Relaxed structures: TiW

One point defect at a time was put into TiW: W-on-Ti antisite; W vacancy; Ti-on-W antisite. The perfect cell has 32 atoms. Its lattice was held, and the atoms relaxed.

A neutral W-on-Ti antisite in TiW (Pm-3m), 32-atom cell, relaxed in r2SCAN (VASP):
{"group": "Fm-3m", "cell": {"a": 12.676}, "sites": [["Ti", "4b", 0, 0, 0.5], ["Ti", "8c", 0.25, 0.25, 0.25], ["Ti", "24d", 0, 0.25, 0.25], ["Ti", "24e", 0, 0, 0.253], ["W", "4a", 0, 0, 0], ["W", "32f", 0.1231, 0.1231, 0.1231], ["W", "32f", 0.1253, 0.1253, 0.3747]]}

A neutral W-on-Ti antisite in TiW (Pm-3m), 32-atom cell, relaxed in PBEsol (VASP):
{"group": "Fm-3m", "cell": {"a": 12.561}, "sites": [["Ti", "4b", 0, 0, 0.5], ["Ti", "8c", 0.25, 0.25, 0.25], ["Ti", "24d", 0, 0.25, 0.25], ["Ti", "24e", 0, 0, 0.2519], ["W", "4a", 0, 0, 0], ["W", "32f", 0.1241, 0.1241, 0.1241], ["W", "32f", 0.1251, 0.1251, 0.3749]]}

A neutral W vacancy in TiW (Pm-3m), 32-atom cell, relaxed in PBEsol (VASP):
{"group": "Fm-3m", "cell": {"a": 12.561}, "sites": [["Ti", "32f", 0.1224, 0.1224, 0.3776], ["Ti", "32f", 0.1273, 0.1273, 0.1273], ["W", "4a", 0, 0, 0], ["W", "8c", 0.25, 0.25, 0.25], ["W", "24d", 0, 0.25, 0.25], ["W", "24e", 0, 0, 0.2403]]}

A neutral Ti-on-W antisite in TiW (Pm-3m), 32-atom cell, relaxed in r2SCAN (VASP):
{"group": "Fm-3m", "cell": {"a": 12.676}, "sites": [["Ti", "4b", 0, 0, 0.5], ["Ti", "32f", 0.1248, 0.1248, 0.1248], ["Ti", "32f", 0.127, 0.127, 0.373], ["W", "4a", 0, 0, 0], ["W", "8c", 0.25, 0.25, 0.25], ["W", "24d", 0, 0.25, 0.25], ["W", "24e", 0, 0, 0.2515]]}

A neutral Ti-on-W antisite in TiW (Pm-3m), 32-atom cell, relaxed in PBEsol (VASP):
{"group": "Fm-3m", "cell": {"a": 12.561}, "sites": [["Ti", "4b", 0, 0, 0.5], ["Ti", "32f", 0.1248, 0.1248, 0.1248], ["Ti", "32f", 0.1266, 0.1266, 0.3734], ["W", "4a", 0, 0, 0], ["W", "8c", 0.25, 0.25, 0.25], ["W", "24d", 0, 0.25, 0.25], ["W", "24e", 0, 0, 0.2517]]}
